Relaxed structures: RbK2LaI6

One point defect at a time was put into RbK2LaI6: La-on-K antisite (site 1 of 2); La-on-K antisite (site 2 of 2); I vacancy (site 1 of 2). The perfect cell has 30 atoms. Its lattice was held, and the atoms relaxed.

RbK2LaI6 (R3), relaxed in r2SCAN+D3(BJ)-ATM (our DFT code):
{"group": "R3", "cell": {"a": 8.741, "c": 22.706}, "sites": [["I", "9b", 0.0448, 0.3445, 0.1021], ["I", "9b", 0.0553, 0.6789, 0.2654], ["K", "3a", 0, 0, 0.1974], ["K", "3a", 0, 0, 0.7125], ["La", "3a", 0, 0, 0.5108], ["Rb", "3a", 0, 0, 0.9977]]}

RbK2LaI6 (R3), relaxed in rev-vdW-DF2 (CP2K):
{"group": "R3", "cell": {"a": 8.795, "c": 22.475}, "sites": [["I", "9b", 0.0098, 0.3802, 0.2324], ["I", "9b", 0.0171, 0.7267, 0.4], ["K", "3a", 0, 0, 0.2843], ["K", "3a", 0, 0, 0.8019], ["La", "3a", 0, 0, 0.4898], ["Rb", "3a", 0, 0, 0.006]]}

A neutral La-on-K antisite (site 1 of 2) in RbK2LaI6 (R3), 30-atom cell, relaxed in r2SCAN (our DFT code):
30
Lattice="-4.3987 -7.6188 0 4.3987 -7.6188 0 0 0 23.0786" pbc="T T T"
Rb 4.286 -7.763 0.116
I 1.031 -8.042 1.539
I 1.296 -12.37 1.581
I -2.529 -10.402 1.562
K -0.049 -5.18 3.17
La -0.047 -10.25 3.577
I -1.566 -12.471 5.292
I 2.661 -10.435 5.273
I -1.15 -7.816 5.333
K -0.004 -0.064 6.746
Rb 0.008 -5.083 7.689
I 1.22 -13.037 9.283
I -3.127 -9.773 9.39
I 1.94 -7.599 9.362
K 0.058 -10.121 10.817
La -4.349 -7.555 11.35
I -1.009 -12.682 13.042
I -1.603 -7.774 12.965
I 2.852 -9.7 13.084
K 0.131 -4.932 14.335
Rb -0.009 -9.959 15.518
I -2.626 -5.348 16.557
I 1.632 -7.014 16.981
I 1.061 -2.572 17.096
La -3.98 -7.327 18.652
La -0.441 -5.277 18.872
I -1.219 -2.439 20.407
I 2.799 -5.509 20.537
I -1.681 -7.417 20.887
K -0.009 -10.328 22.034

A neutral La-on-K antisite (site 1 of 2) in RbK2LaI6 (R3), 30-atom cell, relaxed in PBEsol (our DFT code):
30
Lattice="-4.3561 -7.545 0 4.3561 -7.545 0 0 0 22.5929" pbc="T T T"
Rb 4.24 -7.695 0.155
I 0.974 -7.971 1.44
I 1.293 -12.22 1.489
I -2.483 -10.324 1.481
K -0.046 -5.135 3.067
La -0.039 -10.151 3.484
I 2.643 -10.35 5.143
I -1.563 -12.331 5.176
I -1.1 -7.738 5.224
K 0.004 -0.058 6.584
Rb 0.008 -5.028 7.549
I 1.202 -12.922 9.1
I -3.113 -9.662 9.206
I 1.936 -7.516 9.175
K 0.05 -10.018 10.59
La -4.31 -7.477 11.151
I -0.953 -12.546 12.829
I -1.606 -7.747 12.753
I 2.789 -9.578 12.858
K 0.123 -4.885 13.986
Rb 0.017 -9.885 15.269
I -2.564 -5.368 16.213
I 1.671 -6.917 16.614
I 1.047 -2.581 16.765
La -4.002 -7.289 18.258
La -0.372 -5.203 18.477
I -1.187 -2.376 19.933
I 2.703 -5.502 20.109
I -1.711 -7.264 20.458
K -0.034 -10.218 21.499

A neutral La-on-K antisite (site 1 of 2) in RbK2LaI6 (R3), 30-atom cell, relaxed in r2SCAN+D3(BJ)-ATM (our DFT code):
30
Lattice="-4.3703 -7.5696 0 4.3703 -7.5696 0 0 0 22.7062" pbc="T T T"
Rb 4.256 -7.716 0.159
I 1.325 -12.286 1.523
I -2.519 -10.373 1.501
I 0.998 -7.967 1.484
K -0.045 -5.149 3.139
La -0.044 -10.188 3.51
I -1.555 -12.394 5.231
I 2.65 -10.369 5.209
I -1.134 -7.768 5.277
K 0.001 -0.071 6.6
Rb 0.006 -5.054 7.598
I 1.183 -12.928 9.095
I -3.078 -9.711 9.216
I 1.92 -7.585 9.176
K 0.06 -10.056 10.652
La -4.321 -7.504 11.165
I -1.577 -7.714 12.765
I -1.005 -12.591 12.852
I 2.826 -9.633 12.902
K 0.129 -4.894 14.079
Rb -0.008 -9.895 15.303
I -2.613 -5.318 16.264
I 1.647 -6.971 16.681
I 1.054 -2.559 16.801
La -3.969 -7.28 18.357
La -0.428 -5.24 18.571
I -1.216 -2.411 20.093
I 2.744 -5.47 20.238
I -1.671 -7.361 20.588
K -0.011 -10.261 21.637

A neutral La-on-K antisite (site 1 of 2) in RbK2LaI6 (R3), 30-atom cell, relaxed in rev-vdW-DF2 (CP2K):
30
Lattice="-4.3976 -7.6168 0 4.3976 -7.6168 0 0 0 22.4748" pbc="T T T"
Rb 4.266 -7.772 0.25
I -2.528 -10.5 1.44
I 0.935 -8.011 1.422
I 1.365 -12.323 1.456
K -0.054 -5.19 3.11
La -0.05 -10.259 3.463
I -1.582 -12.458 5.195
I 2.649 -10.465 5.174
I -1.112 -7.827 5.251
K 0.004 -0.084 6.46
Rb 0.01 -5.094 7.607
I 1.141 -13.009 8.958
I -3.06 -9.743 9.096
I 1.964 -7.684 9.052
K 0.077 -10.126 10.532
La -4.333 -7.552 11.061
I -1.565 -7.78 12.642
I -0.973 -12.659 12.742
I 2.84 -9.668 12.808
K 0.149 -4.913 13.867
Rb 0.012 -9.948 15.249
I -2.607 -5.377 16.06
I 1.65 -6.959 16.491
I 1.059 -2.557 16.637
La -4.022 -7.318 18.177
La -0.423 -5.246 18.401
I -1.24 -2.411 19.895
I 2.743 -5.538 20.081
I -1.702 -7.384 20.421
K -0.035 -10.328 21.334

A neutral La-on-K antisite (site 2 of 2) in RbK2LaI6 (R3), 30-atom cell, relaxed in r2SCAN (our DFT code):
30
Lattice="-4.3987 -7.6188 0 4.3987 -7.6188 0 0 0 23.0786" pbc="T T T"
Rb 0 0 0.148
I 1.329 -12.243 1.75
I -2.47 -10.267 1.75
I 1.141 -7.965 1.75
K 0 -5.079 3.22
La 0 -10.158 3.751
I -1.332 -12.7 5.353
I 2.867 -10.041 5.353
I -1.535 -7.734 5.353
La 0 0 7.217
Rb 0 -5.079 7.563
I 1.18 -12.886 9.029
I -2.952 -9.816 9.029
I 1.772 -7.773 9.029
K 0 -10.158 10.86
La 0 0 10.959
I -1.223 -12.811 12.775
I 2.909 -9.891 12.775
I -1.686 -7.772 12.775
K 0 -5.079 14.375
Rb 0 -10.158 15.17
I 1.206 -7.277 17.068
I -2.506 -5.025 17.068
I 1.3 -2.936 17.068
K 0 0 18.507
La 0 -5.079 19.036
I -1.593 -7.241 20.789
I 2.669 -5.378 20.789
I -1.076 -2.618 20.789
K 0 -10.158 22.091

A neutral La-on-K antisite (site 2 of 2) in RbK2LaI6 (R3), 30-atom cell, relaxed in PBEsol (our DFT code):
30
Lattice="-4.3561 -7.545 0 4.3561 -7.545 0 0 0 22.5929" pbc="T T T"
Rb 0 0 0.204
I 1.297 -12.105 1.71
I -2.42 -10.161 1.71
I 1.122 -7.914 1.71
K 0 -5.03 3.079
La 0 -10.06 3.711
I -1.304 -12.617 5.211
I 2.867 -9.911 5.211
I -1.563 -7.652 5.211
La 0 0 7
Rb 0 -5.03 7.387
I 1.159 -12.804 8.83
I -2.956 -9.692 8.83
I 1.797 -7.685 8.83
K 0 -10.06 10.607
La 0 0 10.755
I -1.159 -12.686 12.536
I 2.854 -9.751 12.536
I -1.695 -7.743 12.536
K 0 -5.03 14.045
Rb 0 -10.06 14.911
I 1.201 -7.177 16.7
I -2.46 -4.997 16.7
I 1.259 -2.916 16.7
K 0 0 18.117
La 0 -5.03 18.662
I -1.597 -7.15 20.377
I 2.634 -5.353 20.377
I -1.038 -2.587 20.377
K 0 -10.06 21.61

A neutral La-on-K antisite (site 2 of 2) in RbK2LaI6 (R3), 30-atom cell, relaxed in r2SCAN+D3(BJ)-ATM (our DFT code):
30
Lattice="-4.3703 -7.5696 0 4.3703 -7.5696 0 0 0 22.7062" pbc="T T T"
Rb 0 0 0.181
I 1.346 -12.16 1.676
I -2.463 -10.225 1.676
I 1.117 -7.894 1.676
K 0 -5.046 3.163
La 0 -10.093 3.67
I -1.341 -12.627 5.247
I 2.865 -9.987 5.247
I -1.524 -7.664 5.247
La 0 0 7.081
Rb 0 -5.046 7.457
I 1.163 -12.775 8.883
I -2.905 -9.759 8.883
I 1.742 -7.744 8.883
K 0 -10.093 10.718
La 0 0 10.803
I -1.225 -12.731 12.61
I 2.897 -9.835 12.61
I -1.672 -7.713 12.61
K 0 -5.046 14.143
Rb 0 -10.093 14.952
I 1.221 -7.235 16.775
I -2.506 -5.009 16.775
I 1.285 -2.895 16.775
K 0 0 18.212
La 0 -5.046 18.736
I -1.591 -7.2 20.48
I 2.66 -5.347 20.48
I -1.069 -2.592 20.48
K 0 -10.093 21.687

A neutral La-on-K antisite (site 2 of 2) in RbK2LaI6 (R3), 30-atom cell, relaxed in rev-vdW-DF2 (CP2K):
30
Lattice="-4.3976 -7.6168 0 4.3976 -7.6168 0 0 0 22.4748" pbc="T T T"
Rb 0 0 0.357
I 1.394 -12.172 1.596
I -2.443 -10.355 1.596
I 1.049 -7.94 1.596
K 0 -5.078 3.068
La 0 -10.156 3.617
I -1.362 -12.729 5.14
I 2.909 -10.048 5.14
I -1.548 -7.69 5.14
La 0 0 6.957
Rb 0 -5.078 7.375
I 1.152 -12.852 8.773
I -2.91 -9.805 8.773
I 1.759 -7.811 8.773
K 0 -10.156 10.619
La 0 0 10.707
I -1.205 -12.806 12.507
I 2.897 -9.874 12.507
I -1.692 -7.787 12.507
K 0 -5.078 13.969
Rb 0 -10.156 14.895
I 1.261 -7.243 16.607
I -2.505 -5.087 16.607
I 1.244 -2.904 16.607
K 0 0 18.069
La 0 -5.078 18.596
I -1.634 -7.206 20.34
I 2.66 -5.429 20.34
I -1.026 -2.599 20.34
K 0 -10.156 21.359
